Relaxed structures: PbSn3O4

In a sheet of PbSn3O4, one Pb atom in 4 was replaced by Cu or Sb. All runs used one cell of 32 atoms, in which the atoms and the in-plane lattice relaxed.

Cu substituting for Pb in a sheet of PbSn3O4, 1 in 4, spin-polarized, relaxed in PBEsol (VASP):
32
Lattice="10.7565 0 0 0 10.7565 0 0 0 15.4262" pbc="T T F"
Sn 2.824 0 6.362
Sn 7.932 0 6.362
Sn 0 2.824 6.362
Sn 0 7.932 6.362
Sn 5.378 2.787 6.628
Sn 2.787 5.378 6.628
Sn 7.969 5.378 6.628
Sn 5.378 7.969 6.628
O 1.35 1.35 7.399
O 9.406 1.35 7.399
O 1.35 9.406 7.399
O 9.406 9.406 7.399
Cu 0 0 7.643
O 4.009 1.362 7.661
O 6.748 1.362 7.661
O 1.362 4.009 7.661
O 9.394 4.009 7.661
O 1.362 6.748 7.661
O 9.394 6.748 7.661
O 4.009 9.394 7.661
O 6.748 9.394 7.661
O 4.008 4.008 7.895
O 6.749 4.008 7.895
O 4.008 6.749 7.895
O 6.749 6.749 7.895
Sn 2.573 2.573 8.796
Sn 8.183 2.573 8.796
Sn 2.573 8.183 8.796
Sn 8.183 8.183 8.796
Pb 5.378 0 8.963
Pb 0 5.378 8.963
Pb 5.378 5.378 9.184

Sb substituting for Pb in a sheet of PbSn3O4, 1 in 4, spin-polarized, relaxed in PBEsol (VASP):
32
Lattice="10.8214 0 0 0 10.8214 0 0 0 15.4262" pbc="T T F"
Sn 2.777 0 6.414
Sn 8.044 0 6.414
Sn 0 2.777 6.414
Sn 0 8.044 6.414
Sn 5.411 2.76 6.507
Sn 2.76 5.411 6.507
Sn 8.062 5.411 6.507
Sn 5.411 8.062 6.507
O 1.307 1.307 7.601
O 9.515 1.307 7.601
O 4.011 1.385 7.603
O 6.811 1.385 7.603
O 1.385 4.011 7.603
O 9.436 4.011 7.603
O 1.385 6.811 7.603
O 9.436 6.811 7.603
O 4.011 9.436 7.603
O 6.811 9.436 7.603
O 1.307 9.515 7.601
O 9.515 9.515 7.601
O 4.047 4.047 7.722
O 6.774 4.047 7.722
O 4.047 6.774 7.722
O 6.774 6.774 7.722
Sb 0 0 8.578
Sn 2.703 2.703 8.786
Sn 8.119 2.703 8.786
Sn 2.703 8.119 8.786
Sn 8.119 8.119 8.786
Pb 5.411 0 8.907
Pb 0 5.411 8.907
Pb 5.411 5.411 9.026
